Relaxed structures: InGaAl4Sb6

One point defect at a time was put into InGaAl4Sb6: Sb-on-Al antisite (site 2 of 4); Al vacancy (site 4 of 4); Sb vacancy (site 5 of 6). The perfect cell has 24 atoms. Its lattice was held, and the atoms relaxed.

A neutral Sb-on-Al antisite (site 2 of 4) in InGaAl4Sb6 (P1), 24-atom cell, relaxed in r2SCAN:
24
Lattice="0.0003 -8.8157 0.0023 2.5494 -4.4061 -7.202 8.8878 2.2018 7.1903" pbc="T T T"
In 5.093 -8.814 -3.617
Al 1.289 -6.615 -3.574
In 5.058 -4.407 -3.639
Sb 7.736 -4.405 -2.832
Sb 7.734 -8.818 -2.667
Sb 3.746 -6.615 -2.605
Sb 3.714 -2.199 -2.639
Al 7.665 -8.821 0.002
Ga 3.799 -6.64 0.016
Al 0.041 -4.448 -0.04
Ga 3.718 -2.171 -0.011
Sb 7.603 -4.392 0.067
Sb 2.473 -8.793 0.779
Sb 2.573 -4.43 0.794
Sb 10.18 -8.811 0.901
Sb 6.247 -6.817 0.975
Sb 10.435 -4.421 0.964
Sb 6.186 -1.987 0.96
Al 6.396 -6.595 3.605
Al 6.388 -2.223 3.597
Al 10.135 -0.005 3.585
Sb 8.899 -6.61 4.459
Sb 8.9 -2.215 4.463
Al 8.86 -6.582 7.135

A neutral Sb-on-Al antisite (site 2 of 4) in InGaAl4Sb6 (P1), 24-atom cell, relaxed in PBEsol:
24
Lattice="0.0002 -8.7884 0.0022 2.5302 -4.3925 -7.1701 8.8564 2.1951 7.171" pbc="T T T"
In 5.067 -8.785 -3.595
Al 1.269 -6.592 -3.561
In 5.043 -4.383 -3.614
Sb 7.725 -4.387 -2.854
Sb 7.696 -8.785 -2.647
Sb 3.726 -6.586 -2.607
Sb 3.71 -2.187 -2.607
Al 7.674 -8.791 0.009
Ga 3.755 -6.624 0.01
Al 0.035 -4.428 -0.033
Sb 7.501 -4.398 0.029
Ga 3.728 -2.162 0.012
Sb 2.447 -8.778 0.787
Sb 2.558 -4.401 0.799
Sb 10.162 -8.784 0.924
Sb 10.271 -4.416 0.944
Sb 6.21 -6.824 0.983
Sb 6.196 -1.967 0.978
Al 6.394 -6.552 3.596
Al 6.39 -2.228 3.599
Al 10.109 -0.006 3.594
Sb 8.879 -6.592 4.458
Sb 8.881 -2.204 4.47
Al 8.807 -6.578 7.117

A neutral Al vacancy (site 4 of 4) in InGaAl4Sb6 (P1), 24-atom cell, relaxed in r2SCAN:
23
Lattice="0.0003 -8.8157 0.0023 2.5494 -4.4061 -7.202 8.8878 2.2018 7.1903" pbc="T T T"
In 5.141 -8.792 -3.596
In 5.229 -4.439 -3.587
Sb 7.824 -8.708 -2.711
Sb 7.893 -4.55 -2.696
Sb 3.735 -2.236 -2.655
Sb 3.689 -6.584 -2.64
Al 11.41 -11.017 -0.017
Al 7.624 -8.831 -0.016
Ga 3.822 -6.611 0.002
Al 11.38 -6.601 -0.047
Al 7.635 -4.41 -0.009
Ga 3.864 -2.206 0
Sb 2.546 -8.825 0.8
Sb 2.527 -4.4 0.78
Sb 10.166 -8.812 0.923
Sb 6.354 -6.618 0.895
Sb 10.165 -4.399 0.933
Sb 6.358 -2.217 0.917
Al 6.349 -6.619 3.608
Al 10.046 -4.342 3.622
Al 10.073 -0.038 3.616
Sb 8.884 -6.603 4.49
Sb 8.654 -2.179 4.465

A neutral Al vacancy (site 4 of 4) in InGaAl4Sb6 (P1), 24-atom cell, relaxed in PBEsol:
23
Lattice="0.0002 -8.7884 0.0022 2.5302 -4.3925 -7.1701 8.8564 2.1951 7.171" pbc="T T T"
In 5.141 -8.762 -3.571
In 5.238 -4.428 -3.561
Sb 7.847 -8.6 -2.739
Sb 7.918 -4.609 -2.72
Sb 3.66 -6.557 -2.627
Sb 3.73 -2.233 -2.62
Al 7.579 -8.826 -0.035
Ga 3.817 -6.589 0.012
Al 7.586 -4.37 -0.029
Ga 3.882 -2.199 0.032
Al 11.349 -2.194 -0.004
Sb 2.534 -8.798 0.801
Sb 2.51 -4.382 0.778
Sb 10.109 -8.783 0.939
Sb 6.343 -6.597 0.885
Sb 10.107 -4.391 0.939
Sb 6.34 -2.207 1.042
Al 6.306 -6.595 3.598
Al 9.983 -4.309 3.624
Al 10.027 -0.068 3.633
Sb 8.491 -2.176 4.425
Sb 8.844 -6.589 4.478
Al 8.791 -2.193 7.113

A neutral Sb vacancy (site 5 of 6) in InGaAl4Sb6 (P1), 24-atom cell, spin-polarized, relaxed in r2SCAN:
23
Lattice="0.0003 -8.8157 0.0023 2.5494 -4.4061 -7.202 8.8878 2.2018 7.1903" pbc="T T T"
Al 2.584 -4.397 -7.126
In 4.9 -8.94 -3.611
Al 1.333 -2.27 -3.602
In 6.022 -4.717 -3.103
Sb 7.608 -8.804 -2.673
Sb 3.871 -2.536 -2.688
Sb 3.78 -6.561 -2.642
Al 7.43 -4.372 -0.177
Ga 3.703 -2.149 -0.08
Al 7.622 -8.835 0.027
Ga 3.643 -6.697 0.009
Sb 6.262 -6.621 0.821
Sb 2.486 -4.399 0.782
Sb 10.033 -4.376 0.785
Sb 6.228 -2.183 0.832
Sb 10.166 -8.8 0.898
Sb 2.564 -0.053 1.114
Al 6.646 -6.205 3.424
Al 10.119 -4.281 3.525
Al 6.106 -2.117 3.52
Sb 8.693 -2.127 4.434
Sb 9.055 -6.589 4.528
Al 8.82 -2.173 7.136

A neutral Sb vacancy (site 5 of 6) in InGaAl4Sb6 (P1), 24-atom cell, spin-polarized, relaxed in PBEsol:
23
Lattice="0.0002 -8.7884 0.0022 2.5302 -4.3925 -7.1701 8.8564 2.1951 7.171" pbc="T T T"
Al 2.564 -4.381 -7.091
In 4.862 -8.924 -3.587
Al 1.333 -2.265 -3.589
In 6.072 -4.733 -3.022
Sb 7.563 -8.77 -2.663
Sb 3.87 -2.57 -2.686
Sb 3.776 -6.526 -2.63
Al 7.379 -4.362 -0.208
Ga 3.678 -2.128 -0.079
Al 7.577 -8.81 0.032
Ga 3.611 -6.69 0.025
Sb 6.224 -6.602 0.817
Sb 2.478 -4.379 0.777
Sb 9.969 -4.358 0.777
Sb 6.191 -2.182 0.831
Sb 10.117 -8.768 0.9
Sb 2.54 -0.058 1.162
Al 6.63 -6.191 3.418
Al 10.079 -4.248 3.507
Al 6.063 -2.082 3.511
Sb 8.645 -2.113 4.42
Sb 9.052 -6.558 4.522
Al 8.786 -2.159 7.114
